Relaxed structures: Ta2Pt4Ni3

Films of Ta2Pt4Ni3 with (001) faces were cut to different thicknesses. Each has the bulk's composition, and bare surfaces. Indices refer to the conventional cell of the ordered crystal (C2/m). The in-plane lattice was held at the bulk's, and all atoms relaxed.

Ta2Pt4Ni3 (C2/m), relaxed in PBEsol:
{"group": "C2/m", "cell": {"a": 8.664, "b": 3.825, "c": 8.015, "beta": 109.81}, "sites": [["Ni", "2a", 0, 0, 0], ["Ni", "4i", 0.1647, 0.5, 0.5514], ["Pt", "4i", 0.0122, 0, 0.3375], ["Pt", "4i", 0.163, 0.5, 0.8885], ["Ta", "4i", 0.174, 0.5, 0.2329]]}

The (001) surface of Ta2Pt4Ni3 (C2/m), 7.5 Å film, relaxed in r2SCAN:
9
Lattice="3.8417 0 0 -1.9209 4.3462 0 0 0 19.7654" pbc="T T F"
Ni 1.921 0.153 6.65
Pt 0 1.992 7.298
Ta 1.921 3.634 8.077
Pt 1.921 1.069 9.076
Ni 0 2.725 9.883
Pt 0 0.035 10.69
Ta 1.921 1.817 11.689
Pt 0 3.459 12.467
Ni 0 0.951 13.115

The (001) surface of Ta2Pt4Ni3 (C2/m), 7.5 Å film, relaxed in PBEsol:
9
Lattice="3.8251 0 0 -1.9126 4.3319 0 0 0 19.7654" pbc="T T F"
Ni 1.913 0.139 6.665
Pt 0 1.963 7.316
Ta 1.913 3.614 8.087
Pt 1.913 1.058 9.08
Ni 0 2.716 9.883
Pt 0 0.043 10.686
Ta 1.913 1.818 11.678
Pt 0 3.47 12.45
Ni 0 0.962 13.1

The (001) surface of Ta2Pt4Ni3 (C2/m), 15.1 Å film, relaxed in r2SCAN:
18
Lattice="3.8417 0 0 -1.9209 4.3462 0 0 0 27.3058" pbc="T T F"
Ni 1.921 0.142 6.624
Pt 0 1.994 7.295
Ta 1.921 3.649 8.07
Pt 1.921 1.06 9.043
Ni 0 2.744 9.87
Pt 0 0.082 10.696
Ta 1.921 1.838 11.641
Pt 0 3.526 12.428
Ni 0 1.017 13.255
Ni 1.921 2.812 14.05
Pt 1.921 0.303 14.877
Ta 0 1.991 15.665
Pt 1.921 3.748 16.609
Ni 1.921 1.085 17.436
Pt 0 2.77 18.262
Ta 0 0.18 19.236
Pt 1.921 1.835 20.011
Ni 0 3.687 20.682

The (001) surface of Ta2Pt4Ni3 (C2/m), 15.1 Å film, relaxed in PBEsol:
18
Lattice="3.8251 0 0 -1.9126 4.3319 0 0 0 27.3058" pbc="T T F"
Ni 1.913 0.115 6.659
Pt 0 1.948 7.329
Ta 1.913 3.612 8.101
Pt 1.913 1.035 9.069
Ni 0 2.722 9.888
Pt 0 0.071 10.714
Ta 1.913 1.826 11.649
Pt 0 3.513 12.436
Ni 0 1.009 13.255
Ni 1.913 2.808 14.051
Pt 1.913 0.303 14.869
Ta 0 1.991 15.657
Pt 1.913 3.745 16.592
Ni 1.913 1.095 17.418
Pt 0 2.781 18.237
Ta 0 0.204 19.205
Pt 1.913 1.869 19.977
Ni 0 3.702 20.647

The (001) surface of Ta2Pt4Ni3 (C2/m), 22.6 Å film, relaxed in r2SCAN:
27
Lattice="3.8417 0 0 -1.9209 4.3462 0 0 0 34.8461" pbc="T T F"
Ni 1.921 0.159 6.603
Pt 0 2.01 7.273
Ta 1.921 3.664 8.049
Pt 1.921 1.076 9.021
Ni 0 2.764 9.849
Pt 0 0.104 10.677
Ta 1.921 1.857 11.621
Pt 0 3.547 12.408
Ni 0 1.039 13.243
Ni 1.921 2.809 14.028
Pt 1.921 0.307 14.868
Ta 0 1.993 15.652
Pt 1.921 3.738 16.581
Ni 1.921 1.104 17.423
Pt 0 2.817 18.265
Ta 0 0.215 19.194
Pt 1.921 1.901 19.978
Ni 0 3.745 20.818
Ni 0 1.169 21.603
Pt 1.921 3.008 22.438
Ta 1.921 0.351 23.225
Pt 0 2.104 24.169
Ni 1.921 3.791 24.997
Pt 1.921 1.132 25.825
Ta 0 2.89 26.797
Pt 0 0.199 27.573
Ni 1.921 2.049 28.244

The (001) surface of Ta2Pt4Ni3 (C2/m), 22.6 Å film, relaxed in PBEsol:
27
Lattice="3.8251 0 0 -1.9126 4.3319 0 0 0 34.8461" pbc="T T F"
Ni 1.913 0.118 6.658
Pt 0 1.95 7.329
Ta 1.913 3.614 8.1
Pt 1.913 1.038 9.067
Ni 0 2.727 9.888
Pt 0 0.079 10.715
Ta 1.913 1.83 11.648
Pt 0 3.519 12.436
Ni 0 1.015 13.262
Ni 1.913 2.791 14.048
Pt 1.913 0.293 14.879
Ta 0 1.978 15.665
Pt 1.913 3.722 16.585
Ni 1.913 1.1 17.423
Pt 0 2.811 18.261
Ta 0 0.223 19.181
Pt 1.913 1.908 19.967
Ni 0 3.741 20.798
Ni 0 1.186 21.584
Pt 1.913 3.014 22.41
Ta 1.913 0.371 23.198
Pt 0 2.122 24.131
Ni 1.913 3.806 24.958
Pt 1.913 1.163 25.779
Ta 0 2.918 26.746
Pt 0 0.251 27.517
Ni 1.913 2.083 28.188
